Relaxed structures: ZrSiN2O

Superlattices of ZrSiN2O and TiSiN2O were built with (001) interfaces. Each has n planes of Zr and then n of Ti, and n was varied. Indices refer to the conventional cell of the ordered crystal (Cc). Each stands free: its atoms and lattice relaxed, so the two kinds of layer share one in-plane lattice. The two pure crystals are given unstrained, in the same structure.

ZrSiN2O (Cc), relaxed in WC (SIESTA):
{"group": "Cc", "cell": {"a": 10.163, "b": 5.675, "c": 5.357, "beta": 91.12}, "sites": [["N", "4a", 0.2349, 0.0978, 0.1541], ["N", "4a", 0.2735, 0.4559, 0.5311], ["O", "4a", 0.4861, 0.28, 0.2557], ["Si", "4a", 0.3277, 0.3335, 0.2541], ["Zr", "4a", 0.1778, 0.2151, 0.7977]]}

ZrTiSi2N4O2 (P1), 1 + 1 superlattice, relaxed in PBEsol (VASP):
10
Lattice="-0.0955 -0.0565 -5.2734 2.7271 -4.7666 -0.0034 -2.9678 -4.7859 0.0106" pbc="T T T"
N -0.994 -4.051 -5.076
N 1.045 -6.363 -4.546
O -0.8 -8.291 -3.862
Si -1.947 -3.16 -3.917
Zr 0.581 -4.603 -3.669
N -1.137 -3.49 -2.426
N 0.346 -5.612 -1.832
O -2.41 -5.804 -1.343
Si -1.089 -4.826 -1.29
Ti -1.021 -1.892 -1.068

ZrTiSi2N4O2 (P1), 1 + 1 superlattice, relaxed in r2SCAN (VASP):
10
Lattice="-0.0932 -0.0451 -5.2695 2.7463 -4.809 0.0058 -2.9439 -4.8029 0.022" pbc="T T T"
N -0.985 -4.097 -5.041
N 1.101 -6.425 -4.515
O -0.75 -8.333 -3.854
Si -1.918 -3.178 -3.906
Zr 0.611 -4.647 -3.668
N -1.132 -3.494 -2.404
N 0.363 -5.614 -1.806
O -2.382 -5.808 -1.357
Si -1.074 -4.83 -1.277
Ti -1.025 -1.876 -1.075

ZrTiSi2N4O2 (P1), 1 + 1 superlattice, relaxed in WC (SIESTA):
10
Lattice="-0.0854 -0.0511 -5.2782 2.7237 -4.7675 -0.0036 -2.9823 -4.7971 0.0216" pbc="T T T"
N -0.997 -4.068 -5.062
N 1.07 -6.358 -4.538
O -0.832 -8.256 -3.868
Si -1.962 -3.158 -3.91
Zr 0.586 -4.596 -3.662
N -1.14 -3.493 -2.415
N 0.345 -5.624 -1.831
O 0.56 -1.036 -1.382
Si -1.102 -4.846 -1.283
Ti -1.015 -1.902 -1.062

ZrTiSi2N4O2 (P1), 2 + 2 superlattice, relaxed in PBE (GPAW):
20
Lattice="2.8272 -5.0195 -0.0062 -2.8964 -4.9383 0.0356 -0.1383 -0.0921 -10.5455" pbc="T T T"
N -0.877 -4.161 -10.279
N 1.033 -6.695 -9.711
O -0.637 -8.812 -9.131
Si -1.902 -3.297 -9.135
Zr 0.625 -4.879 -8.925
N -1.152 -3.565 -7.56
N 0.35 -5.776 -7.047
O -2.425 -5.934 -6.629
Si -1.078 -4.98 -6.472
Ti -1.124 -1.867 -6.392
N -0.83 -4.445 -4.847
N 1.128 -6.845 -4.56
O -0.662 -8.979 -4.116
Si -1.921 -3.441 -3.911
Ti 0.758 -5.102 -3.848
N -1.418 -3.484 -2.278
N 0.541 -5.457 -1.982
O -2.072 -6.033 -1.273
Si -0.946 -4.828 -1.303
Zr -0.985 -1.804 -1.104

ZrTiSi2N4O2 (P1), 2 + 2 superlattice, relaxed in PBEsol (VASP):
20
Lattice="2.6937 -4.7919 -0.0049 -2.9671 -4.8313 0.0094 -0.1899 -0.1179 -10.5536" pbc="T T T"
N -1.034 -4.059 -10.367
N 0.841 -6.437 -9.782
O -0.904 -8.474 -9.166
Si -2.045 -3.225 -9.189
Zr 0.456 -4.685 -8.899
N -1.266 -3.565 -7.678
N 0.181 -5.72 -7.079
O 0.394 -1.045 -6.556
Si -1.237 -4.91 -6.538
Ti -1.174 -1.963 -6.296
N -0.999 -4.062 -5.064
N 0.788 -6.432 -4.513
O -0.928 -8.585 -3.985
Si 0.631 -8.058 -3.948
Ti 0.506 -4.715 -3.754
N -1.249 -3.536 -2.463
N 0.528 -5.365 -1.949
O -2.055 -5.988 -1.272
Si -0.953 -4.799 -1.312
Zr -0.873 -1.89 -1.099

ZrTiSi2N4O2 (P1), 2 + 2 superlattice, relaxed in WC (SIESTA):
20
Lattice="2.782 -4.9378 -0.0142 -2.9112 -4.8923 0.0421 -0.1112 -0.0934 -10.4854" pbc="T T T"
N -0.875 -4.111 -10.224
N 1.047 -6.57 -9.661
O -0.685 -8.628 -9.079
Si -1.902 -3.246 -9.083
Zr 0.617 -4.778 -8.844
N -1.132 -3.549 -7.529
N 0.308 -5.769 -7.011
O 0.446 -0.99 -6.646
Si -1.109 -4.959 -6.441
Ti -1.105 -1.893 -6.327
N -0.862 -4.378 -4.837
N 1.092 -6.72 -4.514
O -0.737 -8.823 -4.133
Si -1.955 -3.397 -3.884
Ti 0.726 -4.99 -3.82
N -1.458 -3.471 -2.257
N 0.561 -5.362 -1.964
O -2.019 -6.052 -1.267
Si -0.953 -4.807 -1.29
Zr -0.942 -1.808 -1.089

TiSiN2O (Cc), relaxed in PBE (GPAW):
{"group": "Cc", "cell": {"a": 9.624, "b": 5.857, "c": 5.136, "beta": 90.11}, "sites": [["N", "4a", 0.219, 0.1036, 0.5914], ["N", "4a", 0.2727, 0.3699, 0.1331], ["O", "4a", 0.0092, 0.2003, 0.2286], ["Si", "4a", 0.1765, 0.1441, 0.265], ["Ti", "4a", 0.3225, 0.3387, 0.7747]]}

TiSiN2O (Cc), relaxed in WC (SIESTA):
{"group": "Cc", "cell": {"a": 9.58, "b": 5.806, "c": 5.086, "beta": 90.25}, "sites": [["N", "4a", 0.2153, 0.1061, 0.5953], ["N", "4a", 0.2766, 0.3692, 0.1362], ["O", "4a", 0.009, 0.2096, 0.2199], ["Si", "4a", 0.1749, 0.1461, 0.2655], ["Ti", "4a", 0.3242, 0.3368, 0.7759]]}
